Hexagonal Ti6CuTeSe from first principles

This crystal was derived from Ti6CuTe2 (P-62m) by replacing 50% of the Te by Se in an ordered pattern.

Structure relaxed by r2SCAN in our DFT code. Also run on that structure: the hybrid HSEsol+SOC (our DFT code). Relaxed separately: the hybrid HSE06 (our DFT code) and PBEsol (our DFT code).

Computing times, on virtual CPUs of a shared AMD EPYC server
Method | k-points | One run
r2SCAN (our DFT code) | 5×5×9 | 67 s on 1 CPU
r2SCAN (VASP) | 5×5×9 | not given
PBEsol (our DFT code) | 5×5×9 | 43 s on 1 CPU
r2SCAN+SOC (our DFT code) | 5×5×9 | 2.6 min on 1 CPU
HSEsol+SOC (our DFT code) | 5×5×9 | 7.6 min on 16 CPUs
HSE06 (our DFT code) | 5×5×9 | 96 s on 6 CPUs
PBEsol+DMFT (w2dynamics) | 12×6×6 | not given
One run is the wall time to compute the 9-atom cell from scratch, at fixed geometry with those k-points, plus any analysis of its bands, orbitals and charges, which differs between methods. DMFT's k-points and times are for primitive cells, which can have fewer atoms, and one run covers its bands and all the iterations of its loop.

HSE06 tends to make a metal's bands too wide and its moments too large, so a GGA is often nearer to measurement. HSEsol+SOC tends to make a metal's bands too wide and its moments too large, so a GGA is often nearer to measurement. HSEsol is HSE06's screened hybrid on PBEsol in place of PBE. The density of states is a broadened average over interpolated bands, and can be 20% or more from the value at the Fermi level itself.

data_Ti6CuTeSe
_symmetry_space_group_name_H-M 'P-6'
_symmetry_Int_Tables_number 174
_cell_length_a 6.982
_cell_length_b 6.982
_cell_length_c 3.551
_cell_angle_alpha 90
_cell_angle_beta 90
_cell_angle_gamma 120
loop_
_atom_site_label
_atom_site_fract_x
_atom_site_fract_y
_atom_site_fract_z
Ti1 0.0165 0.4163 0
Ti2 0.2385 0.2487 0.5
Cu1 0 0 0
Se1 0.3333 0.6667 0.5
Te1 0.6667 0.3333 0.5

Formation energy (eV/atom): r2SCAN gives −0.523, HSE06 gives −0.507, PBEsol gives −0.519
Volume per atom (Å³): r2SCAN gives 16.66, HSE06 gives 16.45, PBEsol gives 16.20
Density of states within 0.4 eV of E_F (states/eV per atom): r2SCAN gives 0.73, HSE06 gives 0.44, PBEsol gives 0.85, HSEsol+SOC gives 0.46

It has no band gap in r2SCAN, and the states at the Fermi level are mainly Ti d. It has none in HSEsol+SOC or HSE06 either. Dynamical mean-field theory (PBEsol+DMFT in w2dynamics; U = 9.4 eV and J = 0.98 eV on Cu d; U = 3.7 eV and J = 0.57 eV on Ti d; a static U of 3 eV on Se p and 2 eV on Te p) describes the paramagnet at 600 K. Such results depend on U and J, and some true Mott insulators stay metals. The paramagnet is a Fermi liquid. It has a mass enhancement of 1.2 and no large unscreened d moment.

At 0 K, the machine-learned potential SevenNet-0 finds no imaginary vibration in a supercell of 18 atoms. Its r2SCAN energy of mixing from Ti6CuTe2 and Ti6CuSe2 in the P-62m structure is +7 meV/atom.